Relaxed structures: VWPd4

Films of VWPd4 with (110) faces were cut to different thicknesses. Each has the bulk's composition, and bare surfaces. The in-plane lattice was held at the bulk's, and all atoms relaxed.

The (110) surface of VWPd4 (P4/mmm), 3.9 Å film, relaxed in r2SCAN:
12
Lattice="11.7411 0 0 0 3.867 0 0 0 14.927" pbc="T T F"
Pd 1.806 0 6.508
Pd 9.935 0 6.508
Pd 3.938 1.933 6.484
Pd 7.803 1.933 6.484
W 5.871 0 6.65
V 0 1.933 6.7
V 0 0 8.227
W 5.871 1.933 8.277
Pd 3.938 0 8.443
Pd 7.803 0 8.443
Pd 1.806 1.933 8.419
Pd 9.935 1.933 8.419

The (110) surface of VWPd4 (P4/mmm), 3.9 Å film, relaxed in PBEsol:
12
Lattice="11.6349 0 0 0 3.8462 0 0 0 14.927" pbc="T T F"
Pd 1.796 0 6.519
Pd 9.839 0 6.519
Pd 3.894 1.923 6.501
Pd 7.741 1.923 6.501
W 5.817 0 6.645
V 0 1.923 6.694
V 0 0 8.233
W 5.817 1.923 8.282
Pd 3.894 0 8.426
Pd 7.741 0 8.426
Pd 1.796 1.923 8.408
Pd 9.839 1.923 8.408

The (110) surface of VWPd4 (P4/mmm), 5.8 Å film, relaxed in r2SCAN:
18
Lattice="11.7411 0 0 0 3.867 0 0 0 16.854" pbc="T T F"
Pd 4.038 1.933 6.397
Pd 7.703 1.933 6.397
Pd 1.711 0 6.451
Pd 10.03 0 6.451
W 5.871 0 6.675
V 0 1.933 6.772
V 0 0 8.427
Pd 3.901 0 8.427
Pd 7.84 0 8.427
Pd 1.901 1.933 8.427
W 5.871 1.933 8.427
Pd 9.84 1.933 8.427
V 0 1.933 10.082
W 5.871 0 10.179
Pd 1.711 0 10.403
Pd 10.03 0 10.403
Pd 4.038 1.933 10.457
Pd 7.703 1.933 10.457

The (110) surface of VWPd4 (P4/mmm), 5.8 Å film, relaxed in PBEsol:
18
Lattice="11.6349 0 0 0 3.8462 0 0 0 16.854" pbc="T T F"
Pd 3.977 1.923 6.427
Pd 7.657 1.923 6.427
Pd 1.731 0 6.486
Pd 9.903 0 6.486
W 5.817 0 6.657
V 0 1.923 6.763
V 0 0 8.427
Pd 3.873 0 8.427
Pd 7.762 0 8.427
Pd 1.884 1.923 8.427
W 5.817 1.923 8.427
Pd 9.751 1.923 8.427
V 0 1.923 10.092
W 5.817 0 10.197
Pd 1.731 0 10.368
Pd 9.903 0 10.368
Pd 3.977 1.923 10.427
Pd 7.657 1.923 10.427

The (110) surface of VWPd4 (P4/mmm), 7.7 Å film, relaxed in r2SCAN:
24
Lattice="11.7411 0 0 0 3.867 0 0 0 18.781" pbc="T T F"
Pd 1.61 0 6.441
Pd 10.131 0 6.441
Pd 4.025 1.933 6.399
Pd 7.716 1.933 6.399
W 5.871 0 6.65
V 0 1.933 6.88
Pd 3.909 0 8.373
Pd 7.832 0 8.373
Pd 1.927 1.933 8.377
W 5.871 1.933 8.395
Pd 9.814 1.933 8.377
V 0 0 8.557
V 0 1.933 10.224
Pd 1.927 0 10.404
W 5.871 0 10.386
Pd 9.814 0 10.404
Pd 3.909 1.933 10.408
Pd 7.832 1.933 10.408
V 0 0 11.901
W 5.871 1.933 12.132
Pd 1.61 1.933 12.34
Pd 10.131 1.933 12.34
Pd 4.025 0 12.382
Pd 7.716 0 12.382

The (110) surface of VWPd4 (P4/mmm), 7.7 Å film, relaxed in PBEsol:
24
Lattice="11.6349 0 0 0 3.8462 0 0 0 18.781" pbc="T T F"
Pd 3.954 1.923 6.439
Pd 7.68 1.923 6.439
Pd 1.657 0 6.486
Pd 9.978 0 6.486
W 5.817 0 6.637
V 0 1.923 6.829
Pd 3.877 0 8.388
Pd 7.758 0 8.388
Pd 1.886 1.923 8.399
W 5.817 1.923 8.389
Pd 9.749 1.923 8.399
V 0 0 8.528
V 0 1.923 10.253
Pd 1.886 0 10.382
W 5.817 0 10.392
Pd 9.749 0 10.382
Pd 3.877 1.923 10.393
Pd 7.758 1.923 10.393
V 0 0 11.952
W 5.817 1.923 12.144
Pd 3.954 0 12.342
Pd 7.68 0 12.342
Pd 1.657 1.923 12.295
Pd 9.978 1.923 12.295
